Na2ThAu2Te4 (C2/m)

Na2ThAu2Te4 was derived from K2ThAu2Te4 (C2/m) by replacing K by Na.

The geometry is from PBEsol (our DFT code, 420 eV cutoff) under symmetry constraints. Single-point runs followed with the hybrid HSE06 (our DFT code) and the hybrid r2SCAN50 (our DFT code).

Computing times, on virtual CPUs of a shared AMD EPYC server
Method | k-points | One run
PBEsol (our DFT code) | 6×4×6 | 58 s on 1 CPU
HSE06 (our DFT code) | 3×2×3 | 67 s on 1 CPU
r2SCAN50 (our DFT code) | 3×2×3 | 1.9 min on 2 CPUs
One run is the wall time to compute the 9-atom cell from scratch, at fixed geometry with those k-points, plus any analysis of its bands, orbitals and charges, which differs between methods.

An atom moved by 1.1 Å as the cell relaxed, so its bonds may not be those that it was built with. The cell's proportions changed by 62% as it relaxed. Spin-orbit coupling is left out of the properties listed below, though the crystal holds Te and Th. r2SCAN50 is a global hybrid on r2SCAN. r2SCAN50 typically makes a semiconductor's gap 2.2 eV too wide.

Property | Method and value
Band gap (eV) | PBEsol gives 0.70, HSE06 gives 1.25, r2SCAN50 gives 3.24
Formation energy (eV/atom) | PBEsol gives −0.737
Volume per atom (Å³) | PBEsol gives 29.45
Bulk modulus (GPa) | PBEsol gives 21
Harmonic-mean electron mass (m_e) | PBEsol gives 0.334
Harmonic-mean hole mass (m_e) | PBEsol gives 0.27
Shear modulus (GPa) | PBEsol gives 10
Debye temperature from elasticity (K) | PBEsol gives 124
Highest TO phonon at Γ (cm⁻¹) | PBEsol gives 166

In PBEsol the gap is direct. r2SCAN in our DFT code has no result, as it relaxes the crystal to another structure. MS0 in the program VASP has no result, as it relaxes the crystal to another structure.

At 0 K, PBEsol finds no imaginary vibration at the zone centre.

The crystal is monoclinic (C2/m). Its primitive cell in POSCAR format:
Na2ThAu2Te4
1.0
0 4.4677 0
-1.6891 0 6.7733
8.3287 -2.2339 1.7295
Na Te Au Th
2 4 2 1
Direct
0.1965 0.7283 0.393
0.8035 0.2717 0.607
0.1609 0.2619 0.3218
0.8391 0.7381 0.6782
0.4446 0.2862 0.8893
0.5554 0.7138 0.1107
0.3611 0.9502 0.7223
0.6389 0.0498 0.2777
0 0 0